Relaxed structures: TlAlF4

Biaxial strain was applied to TlAlF4 in the (110) plane. Positive strain is tensile. The atoms and the rest of the lattice relaxed, so that the only stress is the imposed one.

TlAlF4 (I4/mcm), -0.75% biaxial strain in the (110) plane, relaxed in PBEsol (Quantum ESPRESSO):
{"group": "Fmmm", "cell": {"a": 7.152, "b": 7.216, "c": 12.628}, "sites": [["Al", "8e", 0.25, 0.25, 0], ["F", "8g", 0.2007, 0, 0], ["F", "8h", 0, 0.2005, 0.5], ["F", "16j", 0.25, 0.25, 0.1411], ["Tl", "8i", 0, 0, 0.2492]]}

TlAlF4 (I4/mcm), +0.75% biaxial strain in the (110) plane, relaxed in PBEsol (Quantum ESPRESSO):
{"group": "Fmmm", "cell": {"a": 7.194, "b": 7.26, "c": 12.819}, "sites": [["Al", "8e", 0.25, 0.25, 0], ["F", "8g", 0.2056, 0, 0.5], ["F", "8h", 0, 0.2055, 0], ["F", "16j", 0.25, 0.25, 0.1396], ["Tl", "8i", 0, 0, 0.2513]]}

TlAlF4 (I4/mcm), +1.5% biaxial strain in the (110) plane, relaxed in PBEsol (Quantum ESPRESSO):
{"group": "Fmmm", "cell": {"a": 7.19, "b": 7.314, "c": 12.914}, "sites": [["Al", "8e", 0.25, 0.25, 0], ["F", "8g", 0.2083, 0, 0.5], ["F", "8h", 0, 0.2083, 0], ["F", "16j", 0.25, 0.25, 0.1388], ["Tl", "8i", 0, 0, 0.2541]]}

TlAlF4 (I4/mcm), +1.5% biaxial strain in the (110) plane, other dimensions held, relaxed in PBEsol (Quantum ESPRESSO):
{"group": "Fmmm", "cell": {"a": 7.206, "b": 7.314, "c": 12.914}, "sites": [["Al", "8e", 0.25, 0.25, 0], ["F", "8g", 0.2098, 0, 0.5], ["F", "8h", 0, 0.2101, 0], ["F", "16j", 0.25, 0.25, 0.1387], ["Tl", "8i", 0, 0, 0.2552]]}
